Computed properties of AuCu2Al (Pmmm)

The starting structure is that of NiZn (P4/mmm), with Ni replaced by Cu and Zn replaced by equal parts of Au and Al in one ordered arrangement.

Method
Structure relaxed by PBEsol in the program GPAW. Relaxed separately: the machine-learned potential MACE-MPA-0.

Computing times, on virtual CPUs of a shared server
Method | k-points | One run
PBEsol (GPAW) | 14×11×7 | 81 s on 2 CPUs
MACE-MPA-0 | n/a | under 1 s on 1 CPU
One run is the wall time to compute the 4-atom cell from scratch, at fixed geometry with those k-points, plus any analysis of its bands, orbitals and charges, which differs between methods.

The density of states is a broadened average over interpolated bands, and can be 20% or more from the value at the Fermi level itself. The Fermi velocity is from interpolated bands, which at times puts it 10 to 20% too low.

Structure
The crystal is orthorhombic (Pmmm). Its primitive cell in extended XYZ format, in Å:
4
Lattice="2.8934 0 0 0 3.4731 0 0 0 5.455" pbc="T T T"
Al 1.447 1.737 0
Cu 0 0 4.185
Cu 0 0 1.27
Au 1.447 1.737 2.728

Properties
Formation energy (eV/atom): PBEsol gives −0.195, MACE-MPA-0 gives −0.183
Volume per atom (Å³): PBEsol gives 13.70, MACE-MPA-0 gives 14.10
Bulk modulus (GPa): PBEsol gives 150, MACE-MPA-0 gives 124
Density of states at E_F (states/eV per atom): PBEsol gives 0.31
Shear modulus (GPa): PBEsol gives 39, MACE-MPA-0 gives 33
Debye temperature from elasticity (K): PBEsol gives 270, MACE-MPA-0 gives 249
Highest phonon at Γ (cm⁻¹): PBEsol gives 285, MACE-MPA-0 gives 253
Mean Fermi velocity (10⁵ m/s): PBEsol gives 9.5

It has no band gap in PBEsol. Local-orbital vdW-DF2 in the program SIESTA disagrees on the volume per atom, giving 15.57 Å³. The force field EAM has no result, as it relaxes the parent to another structure.

Stability
At 0 K, PBEsol finds no imaginary vibration at the zone centre, though MACE-MPA-0 finds it unstable, with imaginary vibration in a supercell of 16 atoms (down to 43i cm⁻¹).